Crystal record: AuPb2Si2 (Aea2)

This crystal was modelled from AuPb2Sn2 (Aea2; itself made from AuSn4 by substitution) by replacing Sn by Si.

We optimised the atoms and lattice with plane-wave PBE in VASP, keeping the symmetry. For comparison we relaxed it with the machine-learned potential SevenNet-0.

Computing times, on virtual CPUs of a shared server
Method | k-points | One run
PBE (VASP) | 5×6×6 | 3.2 min on 2 CPUs
SevenNet-0 | n/a | under 1 s on 1 CPU
One run is the wall time to compute the 10-atom cell from scratch, at fixed geometry with those k-points, plus any analysis of its bands, orbitals and charges, which differs between methods.

An atom moved by 0.9 Å as the cell relaxed, so its bonds may not be those that it was built with. A machine-learned potential finds that this structure, once disturbed, distorts and gains at least 13 meV per atom. The density of states is a broadened average over interpolated bands, and can be 20% or more from the value at the Fermi level itself.

Formation energy (eV/atom): PBE gives 0.119, SevenNet-0 gives 0.107
Volume per atom (Å³): PBE gives 23.66, SevenNet-0 gives 23.40
Bulk modulus (GPa): SevenNet-0 gives 67
Density of states at E_F (states/eV per atom): PBE gives 0.42

It has no band gap in PBE, and the states at the Fermi level are mainly Pb p and Si p. With 6×7×7 k-points in place of 5×6×6, PBE gives a density of states at E_F of 0.33 states/eV per atom.

At 0 K, SevenNet-0 finds a vibration that is very soft or unstable. In PBE it is unstable against its elements.

{"space_group": "Aea2 (No. 41)", "abc_angstrom": [6.431, 6.274, 11.727], "angles": [90, 90, 90], "sites": [["Si", "8b", 0.1337, 0.1282, 0.4091], ["Au", "4a", 0, 0, 0.9128], ["Pb", "8b", 0.1104, 0.2543, 0.1546]]}